Relaxed structures: AuGeP2

One point defect at a time was put into AuGeP2: P vacancy; Ge-on-P antisite. The perfect cell has 32 atoms. Its lattice was held, and the atoms relaxed.

AuGeP2 (I-42d), relaxed in PBEsol:
{"group": "I-42d", "cell": {"a": 5.529, "c": 10.733}, "sites": [["Au", "4a", 0, 0, 0], ["Ge", "4b", 0, 0, 0.5], ["P", "8d", 0.245, 0.75, 0.625]]}

A neutral P vacancy in AuGeP2 (I-42d), 32-atom cell, relaxed in r2SCAN:
{"group": "C2", "cell": {"a": 11.133, "b": 11.133, "c": 12.06, "beta": 117.49}, "sites": [["Au", "4c", 0.189, 0.4346, 0.6286], ["Au", "4c", 0.1919, 0.1826, 0.1223], ["Au", "4c", 0.1943, 0.6868, 0.1279], ["Au", "4c", 0.2221, 0.953, 0.6438], ["Ge", "4c", 0.0572, 0.699, 0.3904], ["Ge", "4c", 0.0573, 0.9342, 0.8706], ["Ge", "4c", 0.0634, 0.4374, 0.876], ["Ge", "4c", 0.0639, 0.1856, 0.3758], ["P", "2a", 0, 0.0551, 0], ["P", "2a", 0, 0.5613, 0], ["P", "2b", 0, 0.3075, 0.5], ["P", "4c", 0.1139, 0.5636, 0.7449], ["P", "4c", 0.1159, 0.3061, 0.2439], ["P", "4c", 0.1163, 0.0582, 0.7444], ["P", "4c", 0.121, 0.8046, 0.2546], ["P", "4c", 0.2451, 0.5706, 0.5029], ["P", "4c", 0.2465, 0.8168, 0.9987]]}

A neutral P vacancy in AuGeP2 (I-42d), 32-atom cell, relaxed in PBEsol:
{"group": "C2", "cell": {"a": 11.059, "b": 11.059, "c": 12.073, "beta": 117.26}, "sites": [["Au", "4c", 0.1899, 0.4329, 0.6297], ["Au", "4c", 0.1916, 0.1821, 0.1215], ["Au", "4c", 0.194, 0.6872, 0.1296], ["Au", "4c", 0.2234, 0.9538, 0.6422], ["Ge", "4c", 0.0544, 0.7017, 0.3958], ["Ge", "4c", 0.0573, 0.9334, 0.8701], ["Ge", "4c", 0.063, 0.4386, 0.8752], ["Ge", "4c", 0.0636, 0.1853, 0.3752], ["P", "2a", 0, 0.0557, 0], ["P", "2a", 0, 0.5643, 0], ["P", "2b", 0, 0.3085, 0.5], ["P", "4c", 0.1149, 0.5645, 0.7436], ["P", "4c", 0.1174, 0.3056, 0.2431], ["P", "4c", 0.1186, 0.0576, 0.7446], ["P", "4c", 0.1206, 0.8027, 0.2568], ["P", "4c", 0.2437, 0.5698, 0.5038], ["P", "4c", 0.247, 0.8154, 0.9996]]}

A neutral Ge-on-P antisite in AuGeP2 (I-42d), 32-atom cell, relaxed in r2SCAN:
32
Lattice="5.5666 5.5666 0 -5.5666 5.5666 0 5.5666 0 10.6986" pbc="T T T"
P 1.568 4.149 1.336
P -1.335 6.918 1.296
P 4.15 6.944 1.321
P 1.478 9.736 1.335
Au -0.089 2.971 2.523
Ge -2.744 5.611 2.62
Ge 2.836 5.578 2.698
Au 0.035 8.341 2.658
Ge 1.392 1.588 4.012
P -1.46 4.25 4.031
P 4.243 4.25 3.993
P 1.392 6.901 4.012
Ge -0.052 5.578 5.326
Ge 5.527 5.611 5.404
Au 2.748 8.341 5.366
Au 2.873 2.971 5.501
P 4.2 1.378 6.703
P 1.215 4.149 6.688
P 6.872 4.17 6.689
P 4.119 6.918 6.728
Ge 5.557 2.761 8.037
Au 2.693 5.469 8.029
Au 8.333 5.521 8.029
Ge 5.5 8.282 8.042
P 4.175 4.103 9.361
P 1.393 6.971 9.368
P 6.957 6.971 9.355
P 4.175 9.664 9.361
Au 5.657 5.469 10.693
Ge 2.85 8.282 10.681
Ge 8.359 8.328 10.685
Au 5.584 11.088 10.694

A neutral Ge-on-P antisite in AuGeP2 (I-42d), 32-atom cell, relaxed in PBEsol:
32
Lattice="5.5293 5.5293 0 -5.5293 5.5293 0 5.5293 0 10.7329" pbc="T T T"
Au 0.092 5.412 0.002
P 1.563 4.117 1.339
P -1.302 6.864 1.298
P 4.145 6.9 1.324
P 1.452 9.673 1.339
Au -0.103 2.975 2.528
Ge -2.734 5.584 2.63
Ge 2.826 5.545 2.71
Au 0.036 8.283 2.665
Ge 1.382 1.619 4.025
P -1.463 4.208 4.044
P 4.228 4.208 4.006
P 1.382 6.868 4.025
Ge -0.061 5.545 5.34
Ge 5.499 5.584 5.42
Au 2.729 8.283 5.385
Au 2.867 2.975 5.522
P 4.149 1.371 6.726
P 1.202 4.117 6.71
P 6.842 4.144 6.71
P 4.066 6.864 6.752
Au 2.673 5.412 8.048
Ge 5.521 2.74 8.06
Au 8.279 5.485 8.055
Ge 5.455 8.214 8.072
P 4.147 4.089 9.391
P 1.385 6.901 9.39
P 6.909 6.901 9.392
P 4.147 9.616 9.391
Ge 2.838 8.214 10.71
Ge 8.302 8.27 10.722
Au 5.544 11.014 10.727
